Relaxed structures: MgZnO2

One point defect at a time was put into MgZnO2: O vacancy; Mg-on-Zn antisite. The perfect cell has 28 atoms. Its lattice was held, and the atoms relaxed.

A neutral Mg-on-Zn antisite in MgZnO2 (R-3m), 28-atom cell, relaxed in PBE (VASP):
{"group": "R-3", "cell": {"a": 8.047, "c": 14.812}, "sites": [["Mg", "3a", 0, 0, 0], ["Mg", "3b", 0, 0, 0.5], ["Mg", "18f", 0.0461, 0.8077, 0.1675], ["O", "6c", 0, 0, 0.2479], ["O", "18f", 0.0468, 0.8124, 0.9146], ["O", "18f", 0.0486, 0.81, 0.4197], ["Zn", "18f", 0.0483, 0.8095, 0.6664]]}
